Relaxed structures: In7GaSe6S2

One point defect at a time was put into In7GaSe6S2: Se vacancy (site 3 of 6); In vacancy (site 4 of 7); Ga interstitial. The perfect cell has 32 atoms. Its lattice was held, and the atoms relaxed.

In7GaSe6S2 (P1), relaxed in r2SCAN+rVV10:
32
Lattice="0 7.8928 0 1.3019 -3.9464 -6.7167 -16.9419 -1.9732 0.1891" pbc="T T T"
Se -4.454 -1.964 -6.572
Se -4.454 1.982 -6.572
In -0.373 -1.983 -5.885
In -0.373 1.964 -5.885
In -14.582 -3.956 -5.165
In -8.639 -1.963 -5.184
In -14.582 -0.009 -5.165
In -8.639 1.983 -5.184
S -1.691 -0.01 -4.977
S -1.691 3.937 -4.977
Ga -6.05 -1.964 -4.695
Ga -6.05 1.982 -4.695
Se -10.176 0.01 -4.347
Se -10.176 3.957 -4.347
Se -13.522 -1.982 -3.792
Se -13.522 1.964 -3.792
Se -5.184 0.01 -3.425
Se -5.184 3.956 -3.425
In -1.04 -0.009 -2.522
In -1.04 3.937 -2.522
In -15.245 -1.982 -1.806
In -9.477 0.009 -1.828
In -15.245 1.964 -1.806
In -9.477 3.955 -1.828
S -2.367 1.964 -1.618
S -2.367 5.91 -1.618
In -6.771 0.008 -1.287
In -6.771 3.955 -1.287
Se -10.937 1.983 -0.916
Se -10.937 5.929 -0.916
Se -14.177 -0.009 -0.442
Se -14.177 3.937 -0.442

A neutral Se vacancy (site 3 of 6) in In7GaSe6S2 (P1), 32-atom cell, relaxed in r2SCAN+D3(BJ):
31
Lattice="0 7.8974 -0.0001 1.3029 -3.9486 -6.7232 -16.9704 -1.9744 0.1863" pbc="T T T"
Se -4.463 -1.959 -6.599
Se -4.554 1.987 -6.639
In -0.336 -1.992 -5.906
In -0.331 1.966 -5.91
In -8.669 1.987 -5.262
In -14.562 -3.965 -5.199
In -14.558 -0.01 -5.201
S -1.636 -0.01 -4.99
S -1.658 3.932 -5.002
In -8.582 -1.961 -4.856
Ga -5.938 -1.961 -4.685
Ga -6.092 1.987 -4.727
Se -10.198 0.023 -4.354
Se -10.199 3.953 -4.355
Se -13.516 -1.988 -3.826
Se -13.509 1.961 -3.81
Se -5.23 0.041 -3.409
Se -5.232 3.934 -3.407
In -0.987 -0.013 -2.533
In -1.016 3.936 -2.546
In -15.213 -1.988 -1.822
In -15.25 1.962 -1.834
In -9.698 0.402 -1.728
In -9.699 3.575 -1.729
S -2.322 1.956 -1.634
S -2.325 5.915 -1.636
In -6.92 0.039 -1.302
In -6.923 3.935 -1.302
Se -10.884 5.937 -0.992
Se -14.151 0.002 -0.471
Se -14.147 3.921 -0.473

A neutral Se vacancy (site 3 of 6) in In7GaSe6S2 (P1), 32-atom cell, relaxed in rVV10:
31
Lattice="0.0004 8.0827 -0.0009 1.333 -4.0405 -6.8759 -16.8346 -2.0216 0.2937" pbc="T T T"
Se -4.409 2.028 -6.751
Se -4.294 -2.007 -6.718
In -0.344 -2.036 -6.035
In -0.336 2.018 -6.037
In -8.617 2.029 -5.318
In -14.382 -4.056 -5.215
In -14.376 -0.003 -5.217
S -1.653 -0.005 -5.094
S -1.683 4.027 -5.108
In -8.496 -2.012 -4.973
Ga -5.79 -2.012 -4.758
Ga -5.986 2.027 -4.8
Se -10.148 0.008 -4.391
Se -10.149 4.053 -4.393
Se -13.327 -2.03 -3.811
Se -13.312 2.012 -3.788
Se -5.097 0.038 -3.447
Se -5.102 4.022 -3.443
In -1.009 -0.009 -2.582
In -1.045 4.033 -2.6
In -15.049 -2.029 -1.756
In -15.095 2.013 -1.771
In -9.664 0.392 -1.7
S -2.365 2.006 -1.664
In -9.668 3.663 -1.701
S -2.367 6.058 -1.664
In -6.818 0.038 -1.29
In -6.825 4.02 -1.29
Se -10.876 6.071 -0.948
Se -13.968 0.012 -0.383
Se -13.962 4.014 -0.384

A neutral Se vacancy (site 3 of 6) in In7GaSe6S2 (P1), 32-atom cell, relaxed in r2SCAN+rVV10:
31
Lattice="0 7.8928 0 1.3019 -3.9464 -6.7167 -16.9419 -1.9732 0.1891" pbc="T T T"
Se -4.45 -1.961 -6.595
Se -4.538 1.982 -6.633
In -0.334 -1.989 -5.9
In -0.329 1.967 -5.903
In -8.656 1.983 -5.253
In -14.531 -3.96 -5.19
In -14.528 -0.007 -5.192
S -1.64 -0.007 -4.986
S -1.662 3.932 -4.998
In -8.571 -1.963 -4.85
Ga -5.926 -1.963 -4.681
Ga -6.078 1.983 -4.722
Se -10.191 3.948 -4.35
Se -10.19 0.02 -4.349
Se -13.481 -1.984 -3.817
Se -13.475 1.963 -3.8
Se -5.213 0.038 -3.404
Se -5.215 3.929 -3.402
In -0.985 -0.011 -2.53
In -1.017 3.936 -2.544
In -15.182 -1.984 -1.816
In -15.222 1.964 -1.829
In -9.688 0.396 -1.722
In -9.689 3.572 -1.724
S -2.326 1.957 -1.633
S -2.329 5.914 -1.635
In -6.909 0.035 -1.303
In -6.912 3.932 -1.303
Se -10.879 5.93 -0.989
Se -14.117 0.006 -0.467
Se -14.113 3.921 -0.468

A neutral In vacancy (site 4 of 7) in In7GaSe6S2 (P1), 32-atom cell, relaxed in r2SCAN+rVV10:
31
Lattice="0 7.8928 0 1.3019 -3.9464 -6.7167 -16.9419 -1.9732 0.1891" pbc="T T T"
Se -4.628 -1.862 -6.289
Se -4.627 1.88 -6.286
In -0.416 -1.98 -5.878
In -0.42 1.968 -5.875
In -8.61 -1.853 -5.378
In -8.612 1.859 -5.377
In -14.602 -3.951 -5.19
In -14.606 -0.003 -5.183
S -1.725 -0.008 -4.964
S -1.734 3.942 -4.969
Se -10.08 -3.942 -4.681
Ga -6.152 -1.929 -4.482
Ga -6.153 1.939 -4.481
Se -10.222 0.002 -4.427
Se -13.542 -1.979 -3.812
Se -13.534 1.971 -3.815
Se -5.261 0.005 -3.188
Se -6.258 3.951 -2.868
In -1.077 -0.007 -2.513
In -1.058 3.943 -2.519
In -8.892 3.951 -2.329
In -9.184 0.004 -1.994
In -15.264 -1.983 -1.824
In -15.248 1.973 -1.824
S -2.395 1.975 -1.615
S -2.399 5.907 -1.612
Se -10.483 2.154 -1.225
Se -10.485 5.748 -1.224
In -6.61 0.006 -0.896
Se -14.181 -0.008 -0.465
Se -14.18 3.944 -0.451

A neutral Ga interstitial in In7GaSe6S2 (P1), 32-atom cell, relaxed in r2SCAN+D3(BJ):
33
Lattice="0 7.8974 -0.0001 1.3029 -3.9486 -6.7232 -16.9704 -1.9744 0.1863" pbc="T T T"
Se -4.365 -2.032 -6.553
Se -4.364 1.996 -6.546
In -0.471 -1.951 -5.912
In -0.608 1.997 -5.919
In -14.712 -3.933 -5.253
In -14.866 0.002 -5.242
In -8.535 -1.959 -5.137
In -8.543 1.921 -5.126
S -1.807 -0.013 -4.98
S -1.791 4.007 -4.964
Ga -5.939 -1.979 -4.663
Ga -5.95 1.944 -4.659
Se -10.163 -0.024 -4.364
Se -10.05 3.934 -4.283
Se -13.693 1.947 -3.863
Se -13.69 -1.925 -3.849
Se -5.072 -0.013 -3.406
Se -5.072 3.927 -3.44
In -1.157 0.014 -2.532
In -1.148 3.955 -2.518
Ga -12.34 3.954 -2.419
In -9.386 -0.006 -1.867
In -15.4 -1.908 -1.814
In -15.392 1.948 -1.821
In -9.204 3.935 -1.766
S -2.483 5.932 -1.658
S -2.474 1.986 -1.628
In -6.687 -0.015 -1.304
In -6.528 3.93 -1.252
Se -10.8 1.99 -0.9
Se -10.794 5.887 -0.898
Se -14.227 0.023 -0.456
Se -14.349 3.968 -0.453

A neutral Ga interstitial in In7GaSe6S2 (P1), 32-atom cell, relaxed in rVV10:
33
Lattice="0.0004 8.0827 -0.0009 1.333 -4.0405 -6.8759 -16.8346 -2.0216 0.2937" pbc="T T T"
Se -4.236 -2.079 -6.652
Se -4.229 2.065 -6.648
In -0.659 2.048 -6.065
In -0.459 -1.994 -6.048
In -14.521 -4.044 -5.292
In -14.745 -0.017 -5.286
In -8.471 -1.982 -5.175
In -8.479 1.952 -5.179
S -1.809 -0.024 -5.073
S -1.791 4.116 -5.06
Ga -5.828 -2.005 -4.696
Ga -5.834 1.994 -4.7
Se -10.16 -0.016 -4.408
Se -9.985 4.03 -4.317
Se -13.522 -1.963 -3.871
Se -13.522 1.952 -3.886
Se -4.928 4.028 -3.467
Se -4.912 0.003 -3.424
In -1.17 0.026 -2.569
In -1.158 4.042 -2.56
Ga -12.226 4.02 -2.423
In -9.344 -0.012 -1.864
In -15.231 -1.956 -1.763
In -15.223 1.968 -1.768
S -2.512 2.034 -1.658
In -9.101 4.045 -1.738
S -2.517 6.071 -1.713
In -6.591 -0.008 -1.299
In -6.384 4.033 -1.224
Se -10.734 2.048 -0.852
Se -10.753 6.024 -0.852
Se -14.021 0.007 -0.376
Se -14.208 4.051 -0.358

A neutral Ga interstitial in In7GaSe6S2 (P1), 32-atom cell, relaxed in r2SCAN+rVV10:
33
Lattice="0 7.8928 0 1.3019 -3.9464 -6.7167 -16.9419 -1.9732 0.1891" pbc="T T T"
Se -4.348 -2.035 -6.549
Se -4.345 1.992 -6.54
In -0.47 -1.947 -5.904
In -0.614 2 -5.913
In -14.683 -3.926 -5.242
In -14.844 0.006 -5.236
In -8.522 -1.96 -5.13
In -8.528 1.912 -5.119
S -1.812 -0.01 -4.974
S -1.797 4.009 -4.958
Ga -5.924 -1.981 -4.659
Ga -5.934 1.937 -4.656
Se -10.157 -0.027 -4.363
Se -10.038 3.926 -4.279
Se -13.661 1.945 -3.857
Se -13.659 -1.915 -3.841
Se -5.052 -0.016 -3.401
Se -5.054 3.92 -3.436
In -1.155 0.017 -2.526
In -1.146 3.955 -2.513
Ga -12.319 3.954 -2.415
In -9.373 -0.009 -1.869
In -15.37 -1.903 -1.807
In -15.362 1.953 -1.815
In -9.19 3.929 -1.762
S -2.49 5.932 -1.657
S -2.48 1.987 -1.626
In -6.674 -0.021 -1.303
In -6.514 3.924 -1.251
Se -10.79 1.985 -0.899
Se -10.783 5.881 -0.896
Se -14.193 0.028 -0.451
Se -14.317 3.971 -0.442
